Relaxed structures: Ti2TaNbRu4

Biaxial strain was applied to Ti2TaNbRu4 in the (001) plane. Positive strain is tensile. The atoms and the rest of the lattice relaxed, so that the only stress is the imposed one.

Ti2TaNbRu4 (P4/mmm), relaxed in PBEsol (GPAW):
{"group": "P4/mmm", "cell": {"a": 3.061, "c": 12.619}, "sites": [["Nb", "1b", 0, 0, 0.5], ["Ru", "2h", 0.5, 0.5, 0.128], ["Ru", "2h", 0.5, 0.5, 0.3658], ["Ta", "1a", 0, 0, 0], ["Ti", "2g", 0, 0, 0.2503]]}

Ti2TaNbRu4 (P4/mmm), +0.8% biaxial strain in the (001) plane, relaxed in PBEsol (GPAW):
{"group": "P4/mmm", "cell": {"a": 3.085, "c": 12.5}, "sites": [["Nb", "1b", 0, 0, 0.5], ["Ru", "2h", 0.5, 0.5, 0.1277], ["Ru", "2h", 0.5, 0.5, 0.3666], ["Ta", "1a", 0, 0, 0], ["Ti", "2g", 0, 0, 0.2505]]}

Ti2TaNbRu4 (P4/mmm), +1.6% biaxial strain in the (001) plane, relaxed in PBEsol (GPAW):
{"group": "P4/mmm", "cell": {"a": 3.11, "c": 12.36}, "sites": [["Nb", "1b", 0, 0, 0.5], ["Ru", "2h", 0.5, 0.5, 0.1278], ["Ru", "2h", 0.5, 0.5, 0.3685], ["Ta", "1a", 0, 0, 0], ["Ti", "2g", 0, 0, 0.2507]]}

Ti2TaNbRu4 (P4/mmm), +2.4% biaxial strain in the (001) plane, relaxed in PBEsol (GPAW):
{"group": "P4/mmm", "cell": {"a": 3.134, "c": 12.23}, "sites": [["Nb", "1b", 0, 0, 0.5], ["Ru", "2h", 0.5, 0.5, 0.1277], ["Ru", "2h", 0.5, 0.5, 0.3703], ["Ta", "1a", 0, 0, 0], ["Ti", "2g", 0, 0, 0.2509]]}

Ti2TaNbRu4 (P4/mmm), +2.4% biaxial strain in the (001) plane, other dimensions held, relaxed in PBEsol (GPAW):
{"group": "P4/mmm", "cell": {"a": 3.134, "c": 12.619}, "sites": [["Nb", "1b", 0, 0, 0.5], ["Ru", "2h", 0.5, 0.5, 0.1263], ["Ru", "2h", 0.5, 0.5, 0.3668], ["Ta", "1a", 0, 0, 0], ["Ti", "2g", 0, 0, 0.2506]]}
